Relaxed structures: Y3Pt8Cu

One point defect at a time was put into Y3Pt8Cu: Pt vacancy (site 4 of 4); O interstitial. The perfect cell has 36 atoms. Its lattice was held, and the atoms relaxed.

Y3Pt8Cu (P1), relaxed in PBEsol:
36
Lattice="-0.0001 9.2118 -0.0002 7.9777 4.6058 0.0002 -2.6595 -1.5351 -8.6913" pbc="T T T"
Pt 0.001 0 -8.332
Pt 2.66 4.606 -8.332
Pt 5.319 9.212 -8.332
Cu 2.661 1.538 -8.136
Cu 0.001 6.144 -8.136
Cu 5.32 6.144 -8.136
Pt -1.32 -0.763 -6.169
Pt -0.001 1.523 -6.168
Pt -1.34 3.843 -6.168
Pt 1.339 3.843 -6.169
Pt 3.978 3.843 -6.168
Pt 2.659 6.129 -6.168
Pt 1.319 8.449 -6.168
Pt 3.998 8.449 -6.169
Pt 5.318 10.735 -6.168
Y 2.659 1.535 -4.873
Y 0 6.141 -4.873
Y 5.318 6.141 -4.873
Pt 0 3.07 -3.996
Pt 5.318 3.07 -3.996
Pt 2.659 7.676 -3.996
Y 0.002 0.001 -3.403
Y 2.661 4.607 -3.403
Y 5.32 9.213 -3.403
Pt 1.327 2.304 -1.824
Pt 3.99 2.304 -1.825
Pt -0.001 4.604 -1.825
Pt 5.317 4.604 -1.825
Pt 1.331 6.91 -1.825
Pt 3.986 6.91 -1.824
Pt 6.649 6.91 -1.825
Pt 2.658 9.21 -1.825
Pt 6.645 11.516 -1.824
Y 0 0 -0.012
Y 2.659 4.606 -0.012
Y 5.318 9.212 -0.012

A neutral Pt vacancy (site 4 of 4) in Y3Pt8Cu (P1), 36-atom cell, relaxed in PBEsol:
35
Lattice="-0.0001 9.2118 -0.0002 7.9777 4.6058 0.0002 -2.6595 -1.5351 -8.6913" pbc="T T T"
Y -0.085 3.118 -8.603
Pt 0.049 0.053 -8.357
Pt 2.75 4.548 -8.328
Pt 5.392 9.108 -8.262
Cu 2.433 1.644 -8.169
Cu 5.099 6.251 -8.184
Cu -0.224 6.246 -8.137
Pt 1.43 3.773 -6.153
Pt 2.779 6.089 -6.173
Pt -1.205 8.39 -6.194
Pt 1.418 8.399 -6.209
Pt 5.487 10.634 -6.175
Pt 0.107 1.509 -6.121
Pt 4.103 3.814 -6.137
Pt 4.166 8.393 -6.101
Y 0.073 6.058 -4.94
Y 5.432 6.133 -4.903
Y 2.758 10.711 -4.871
Pt -0.061 3.148 -4.084
Pt 2.69 7.634 -3.977
Pt 5.454 12.221 -3.988
Y 2.67 4.634 -3.385
Y 0.012 9.171 -3.418
Y 5.322 9.221 -3.411
Pt 3.901 2.342 -1.93
Pt -0.086 4.636 -1.859
Pt 5.231 4.633 -1.876
Pt 6.559 6.926 -1.928
Pt 2.581 9.248 -1.855
Pt 1.229 2.342 -1.803
Pt 1.249 6.939 -1.825
Pt 3.897 6.945 -1.674
Pt 6.566 11.547 -1.647
Y 7.942 4.637 -0.016
Y 5.264 9.215 -0.023

A neutral Pt vacancy (site 4 of 4) in Y3Pt8Cu (P1), 36-atom cell, relaxed in r2SCAN:
35
Lattice="-0.0002 9.2751 -0.0001 8.0325 4.6373 0.0001 -2.6777 -1.5457 -8.7584" pbc="T T T"
Y 2.623 7.735 -8.757
Y -0.114 3.158 -8.626
Pt 0.093 0.075 -8.425
Pt 2.806 4.586 -8.398
Cu 2.418 1.686 -8.288
Cu 5.111 6.302 -8.304
Pt 5.375 9.108 -8.298
Cu -0.24 6.32 -8.216
Pt -1.199 8.441 -6.266
Pt 1.465 3.783 -6.222
Pt 4.148 3.839 -6.172
Pt 2.818 6.124 -6.209
Pt 1.433 8.44 -6.246
Pt 5.538 10.696 -6.24
Pt 0.129 1.505 -6.147
Pt 4.192 8.454 -6.072
Y 0.073 6.069 -5.044
Y 5.498 6.172 -4.971
Y 2.791 10.787 -4.92
Pt -0.03 3.18 -4.122
Pt 2.659 7.653 -3.976
Pt 5.526 12.302 -4.028
Y 2.681 4.681 -3.398
Y 0.019 9.208 -3.439
Y 5.364 9.28 -3.434
Pt 3.919 2.352 -1.991
Pt 6.596 6.97 -1.985
Pt -0.105 4.681 -1.892
Pt 5.243 4.673 -1.902
Pt 2.577 9.323 -1.872
Pt 1.228 2.374 -1.783
Pt 1.252 6.986 -1.764
Pt 3.923 7.013 -1.663
Pt 6.604 11.646 -1.643
Y 7.995 4.677 -0.001

A neutral O interstitial in Y3Pt8Cu (P1), 36-atom cell, relaxed in PBEsol:
37
Lattice="-0.0001 9.2118 -0.0002 7.9777 4.6058 0.0002 -2.6595 -1.5351 -8.6913" pbc="T T T"
Cu -2.3 1.773 -8.667
Pt -0.227 0.091 -8.305
Pt 5.257 9.014 -8.305
Pt 2.949 4.804 -8.113
Cu -0.011 6.356 -7.834
Cu 2.812 10.676 -7.831
Pt 1.31 3.856 -6.259
Pt 0.067 1.547 -6.16
Pt -1.311 3.935 -6.161
Y 5.205 6.105 -6.183
Pt 1.205 8.43 -6.245
Pt 5.218 10.691 -6.245
Pt -1.373 8.278 -6.114
Pt 3.797 8.534 -6.113
Pt 3.871 3.666 -5.976
Pt 2.426 6.17 -5.975
Y 2.576 1.507 -4.57
Y -0.092 6.128 -4.571
Pt 0.099 3.158 -4.057
O 5.23 6.12 -4.075
Pt 2.349 7.825 -3.88
Pt 5.266 11.983 -3.881
Y -0.839 0.412 -3.618
Y 5.231 8.325 -3.618
Y 3.372 5.047 -3.47
Pt 1.483 2.368 -2.024
Pt 0.107 4.752 -2.025
Pt 6.783 7.017 -1.68
Pt 2.781 9.292 -1.749
Pt 6.752 11.625 -1.749
Pt 4.098 2.372 -1.551
Pt 1.418 7.014 -1.55
Pt 5.391 4.636 -1.379
Pt 4.025 7.002 -1.38
Y 0.054 9.239 -0.05
Y 5.342 9.29 -0.05
Y 2.746 4.686 -0.022

A neutral O interstitial in Y3Pt8Cu (P1), 36-atom cell, relaxed in r2SCAN:
37
Lattice="-0.0002 9.2751 -0.0001 8.0325 4.6373 0.0001 -2.6777 -1.5457 -8.7584" pbc="T T T"
Y 0.112 3.187 -8.746
Pt -0.24 0.104 -8.366
Pt 5.299 9.06 -8.365
Pt 2.961 4.831 -8.154
Cu -0.001 6.49 -7.945
Cu 2.914 10.711 -7.947
Pt 1.312 3.881 -6.279
Y 5.228 6.141 -6.272
Pt 1.202 8.474 -6.304
Pt 5.236 10.762 -6.304
Pt 0.061 1.549 -6.191
Pt -1.332 3.962 -6.19
Pt -1.391 8.324 -6.161
Pt 3.809 8.592 -6.161
Pt 3.889 3.686 -6.006
Pt 2.433 6.208 -6.006
Y 2.584 1.51 -4.607
Y -0.104 6.166 -4.606
Pt 0.088 3.173 -4.077
O 5.251 6.153 -4.138
Pt 2.348 7.885 -3.907
Pt 5.3 12.049 -3.907
Y -0.887 0.429 -3.648
Y 5.256 8.337 -3.647
Y 3.405 5.087 -3.493
Pt 1.498 2.375 -2.051
Pt 0.103 4.793 -2.051
Pt 2.818 9.357 -1.761
Pt 6.81 11.72 -1.761
Pt 6.838 7.07 -1.663
Pt 4.129 2.397 -1.552
Pt 1.436 7.06 -1.553
Pt 5.428 4.671 -1.372
Pt 4.055 7.047 -1.371
Y 0.058 9.307 -0.054
Y 5.386 9.354 -0.053
Cu 0.412 3.357 -0.008
